Relaxed structures: AlIn3P2AsSb

A uniaxial stress strained AlIn3P2AsSb along [010]. Positive strain is tensile. Indices refer to the conventional cell of the ordered crystal (P1). On the tetragonal axes of the simpler crystal in which Al and In aren't told apart, [010] is of the type <100>. The atoms and the rest of the lattice relaxed, so that the only stress is the imposed one.

AlIn3P2AsSb (P1), relaxed in HISS:
8
Lattice="3.0221 -3.006 -5.9543 -2.9702 2.9636 -5.9327 2.9535 3.0072 5.954" pbc="T T T"
In -1.417 1.599 -7.374
As 0.098 0.046 -5.886
P 2.94 2.894 -5.877
Al 1.654 1.407 -4.515
P 2.93 0.063 -3.033
Sb 0.083 2.898 -3.02
In 4.408 1.369 -1.43
In 1.352 1.562 1.46

AlIn3P2AsSb (P1), -1% uniaxial strain along [010], relaxed in HSE06:
8
Lattice="3.0107 -3.0377 -6.0099 -2.9592 2.9893 -5.9854 2.9411 3.0374 6.0097" pbc="T T T"
In -1.413 1.612 -7.441
As 0.1 0.046 -5.938
P 2.925 2.915 -5.925
Al 1.648 1.418 -4.557
P 2.914 0.064 -3.064
Sb 0.087 2.921 -3.048
In 4.389 1.38 -1.442
In 1.345 1.576 1.475

AlIn3P2AsSb (P1), -1% uniaxial strain along [010], relaxed in PBEsol:
8
Lattice="3.0007 -3.0273 -5.988 -2.9497 2.9804 -5.9644 2.9315 3.0269 5.988" pbc="T T T"
In -1.408 1.611 -7.413
As 0.097 0.045 -5.917
P 2.917 2.91 -5.905
Al 1.647 1.411 -4.544
P 2.905 0.064 -3.052
Sb 0.088 2.911 -3.038
In 4.373 1.374 -1.436
In 1.338 1.572 1.471

AlIn3P2AsSb (P1), -1% uniaxial strain along [010], relaxed in r2SCAN:
8
Lattice="3.0137 -3.0408 -6.0151 -2.9615 2.9916 -5.9899 2.9427 3.0398 6.0146" pbc="T T T"
In -1.413 1.614 -7.446
As 0.103 0.047 -5.942
P 2.925 2.914 -5.929
Al 1.649 1.416 -4.562
P 2.915 0.066 -3.07
Sb 0.089 2.921 -3.051
In 4.391 1.381 -1.442
In 1.346 1.578 1.476

AlIn3P2AsSb (P1), +1% uniaxial strain along [010], relaxed in HSE06:
8
Lattice="3.0712 -3.0171 -5.9676 -3.0189 2.9699 -5.9439 3.0009 3.0173 5.9676" pbc="T T T"
In -1.442 1.601 -7.388
As 0.101 0.047 -5.894
P 2.985 2.896 -5.886
Al 1.681 1.41 -4.525
P 2.975 0.065 -3.043
Sb 0.087 2.9 -3.028
In 4.478 1.372 -1.432
In 1.373 1.565 1.465

AlIn3P2AsSb (P1), +1% uniaxial strain along [010], relaxed in PBEsol:
8
Lattice="3.0609 -3.0061 -5.944 -3.0091 2.9605 -5.9212 2.9911 3.0062 5.9441" pbc="T T T"
In -1.436 1.6 -7.359
As 0.097 0.046 -5.87
P 2.977 2.89 -5.865
Al 1.68 1.403 -4.512
P 2.966 0.064 -3.029
Sb 0.087 2.89 -3.018
In 4.461 1.366 -1.425
In 1.366 1.56 1.46

AlIn3P2AsSb (P1), +1% uniaxial strain along [010], relaxed in r2SCAN:
8
Lattice="3.0743 -3.0198 -5.9723 -3.0211 2.9722 -5.9479 3.0024 3.0193 5.9719" pbc="T T T"
In -1.441 1.603 -7.393
As 0.104 0.049 -5.897
P 2.986 2.895 -5.889
Al 1.683 1.408 -4.53
P 2.975 0.067 -3.048
Sb 0.088 2.901 -3.031
In 4.48 1.372 -1.432
In 1.374 1.567 1.466

AlIn3P2AsSb (P1), +2% uniaxial strain along [010], relaxed in HSE06:
8
Lattice="3.1014 -3.0073 -5.9473 -3.0487 2.9606 -5.9238 3.0308 3.0077 5.9473" pbc="T T T"
In -1.456 1.596 -7.363
As 0.102 0.048 -5.872
P 3.015 2.887 -5.867
Al 1.698 1.406 -4.51
P 3.005 0.065 -3.032
Sb 0.086 2.891 -3.019
In 4.523 1.368 -1.427
In 1.387 1.56 1.46

AlIn3P2AsSb (P1), +2% uniaxial strain along [010], relaxed in PBEsol:
8
Lattice="3.0911 -2.996 -5.9228 -3.0388 2.951 -5.9003 3.0209 2.9964 5.9229" pbc="T T T"
In -1.45 1.595 -7.333
As 0.098 0.047 -5.847
P 3.008 2.881 -5.846
Al 1.697 1.399 -4.496
P 2.996 0.065 -3.019
Sb 0.086 2.88 -3.008
In 4.505 1.362 -1.42
In 1.38 1.555 1.455

AlIn3P2AsSb (P1), +2% uniaxial strain along [010], relaxed in r2SCAN:
8
Lattice="3.1046 -3.0099 -5.9518 -3.0509 2.9629 -5.9277 3.0323 3.0096 5.9513" pbc="T T T"
In -1.455 1.598 -7.367
As 0.104 0.049 -5.875
P 3.016 2.886 -5.87
Al 1.7 1.405 -4.515
P 3.005 0.067 -3.037
Sb 0.088 2.891 -3.021
In 4.525 1.368 -1.428
In 1.389 1.562 1.461

AlIn3P2AsSb (P1), +2% uniaxial strain along [010], relaxed in HISS:
8
Lattice="3.0823 -2.9864 -5.914 -3.0295 2.9446 -5.8927 3.0129 2.9881 5.9137" pbc="T T T"
In -1.446 1.589 -7.324
As 0.098 0.047 -5.844
P 3 2.876 -5.839
Al 1.687 1.399 -4.485
P 2.99 0.063 -3.012
Sb 0.082 2.878 -3
In 4.497 1.361 -1.421
In 1.38 1.551 1.45

AlIn3P2AsSb (P1), +2% uniaxial strain along [010], other dimensions held, relaxed in HSE06:
8
Lattice="3.1017 -3.0272 -5.9885 -3.0489 2.9795 -5.9644 3.0305 3.0271 5.9884" pbc="T T T"
In -1.456 1.605 -7.414
As 0.102 0.047 -5.914
P 3.015 2.905 -5.907
Al 1.698 1.415 -4.54
P 3.005 0.065 -3.053
Sb 0.086 2.91 -3.039
In 4.524 1.377 -1.438
In 1.387 1.57 1.47

AlIn3P2AsSb (P1), +2% uniaxial strain along [010], other dimensions held, relaxed in PBEsol:
8
Lattice="3.0914 -3.0165 -5.9658 -3.039 2.9703 -5.9426 3.0205 3.0164 5.9658" pbc="T T T"
In -1.451 1.604 -7.386
As 0.098 0.046 -5.89
P 3.007 2.899 -5.887
Al 1.697 1.409 -4.527
P 2.996 0.064 -3.04
Sb 0.086 2.9 -3.029
In 4.506 1.371 -1.431
In 1.38 1.565 1.466

AlIn3P2AsSb (P1), +2% uniaxial strain along [010], other dimensions held, relaxed in r2SCAN:
8
Lattice="3.1048 -3.0302 -5.9936 -3.0512 2.9819 -5.9688 3.0321 3.0294 5.9931" pbc="T T T"
In -1.456 1.607 -7.419
As 0.105 0.049 -5.917
P 3.015 2.904 -5.91
Al 1.699 1.414 -4.545
P 3.005 0.067 -3.058
Sb 0.088 2.911 -3.041
In 4.525 1.377 -1.438
In 1.388 1.572 1.472
